Relaxed structures: Ba2Fe2OS2F2

In Ba2Fe2OS2F2, every Ba atom was replaced by Ca or Pb. Each began in the structure of Ba2Fe2OS2F2, and the atoms and the lattice relaxed within its symmetry.

Ba2Fe2OS2F2 (I4/mmm), spin-polarized, relaxed in HSE06:
{"group": "I4/mmm", "cell": {"a": 4.135, "c": 19.199}, "sites": [["Ba", "4e", 0, 0, 0.1665], ["F", "4d", 0, 0.5, 0.25], ["Fe", "4c", 0, 0.5, 0], ["O", "2a", 0, 0, 0], ["S", "4e", 0, 0, 0.4136]]}

Ca2Fe2OS2F2 (I4/mmm), spin-polarized, unstable to distortion according to a learned potential, relaxed in r2SCAN:
{"group": "I4/mmm", "cell": {"a": 3.928, "c": 17.316}, "sites": [["Ca", "4e", 0, 0, 0.1761], ["F", "4d", 0, 0.5, 0.25], ["Fe", "4c", 0, 0.5, 0], ["O", "2a", 0, 0, 0], ["S", "4e", 0, 0, 0.401]]}

Ca2Fe2OS2F2 (I4/mmm), spin-polarized, unstable to distortion according to a learned potential, relaxed in PBEsol:
{"group": "I4/mmm", "cell": {"a": 3.824, "c": 17.009}, "sites": [["Ca", "4e", 0, 0, 0.1728], ["F", "4d", 0, 0.5, 0.25], ["Fe", "4c", 0, 0.5, 0], ["O", "2a", 0, 0, 0], ["S", "4e", 0, 0, 0.4041]]}

Ca2Fe2OS2F2 (I4/mmm), spin-polarized, unstable to distortion according to a learned potential, relaxed in HSE06:
{"group": "I4/mmm", "cell": {"a": 3.977, "c": 17.279}, "sites": [["Ca", "4e", 0, 0, 0.1766], ["F", "4d", 0, 0.5, 0.25], ["Fe", "4c", 0, 0.5, 0], ["O", "2a", 0, 0, 0], ["S", "4e", 0, 0, 0.4009]]}

Pb2Fe2OS2F2 (I4/mmm), spin-polarized, relaxed in PBEsol:
{"group": "I4/mmm", "cell": {"a": 3.907, "c": 18.565}, "sites": [["F", "4d", 0, 0.5, 0.25], ["Fe", "4c", 0, 0.5, 0], ["O", "2a", 0, 0, 0], ["Pb", "4e", 0, 0, 0.1658], ["S", "4e", 0, 0, 0.4121]]}

Pb2Fe2OS2F2 (I4/mmm), spin-polarized, relaxed in HSE06:
{"group": "I4/mmm", "cell": {"a": 4.034, "c": 18.567}, "sites": [["F", "4d", 0, 0.5, 0.25], ["Fe", "4c", 0, 0.5, 0], ["O", "2a", 0, 0, 0], ["Pb", "4e", 0, 0, 0.1678], ["S", "4e", 0, 0, 0.4082]]}

Pb2Fe2OS2F2 (I4/mmm), held on the lattice of Ba2Fe2OS2F2, spin-polarized, relaxed in r2SCAN:
{"group": "I4/mmm", "cell": {"a": 4.104, "c": 19.228}, "sites": [["F", "4d", 0, 0.5, 0.25], ["Fe", "4c", 0, 0.5, 0], ["O", "2a", 0, 0, 0], ["Pb", "4e", 0, 0, 0.1692], ["S", "4e", 0, 0, 0.4116]]}

Pb2Fe2OS2F2 (I4/mmm), held on the lattice of Ba2Fe2OS2F2, spin-polarized, relaxed in PBEsol:
{"group": "I4/mmm", "cell": {"a": 4.029, "c": 18.97}, "sites": [["F", "4d", 0, 0.5, 0.25], ["Fe", "4c", 0, 0.5, 0], ["O", "2a", 0, 0, 0], ["Pb", "4e", 0, 0, 0.1676], ["S", "4e", 0, 0, 0.4127]]}

Pb2Fe2OS2F2 (I4/mmm), held on the lattice of Ba2Fe2OS2F2, spin-polarized, relaxed in HSE06:
{"group": "I4/mmm", "cell": {"a": 4.135, "c": 19.199}, "sites": [["F", "4d", 0, 0.5, 0.25], ["Fe", "4c", 0, 0.5, 0], ["O", "2a", 0, 0, 0], ["Pb", "4e", 0, 0, 0.1694], ["S", "4e", 0, 0, 0.4101]]}
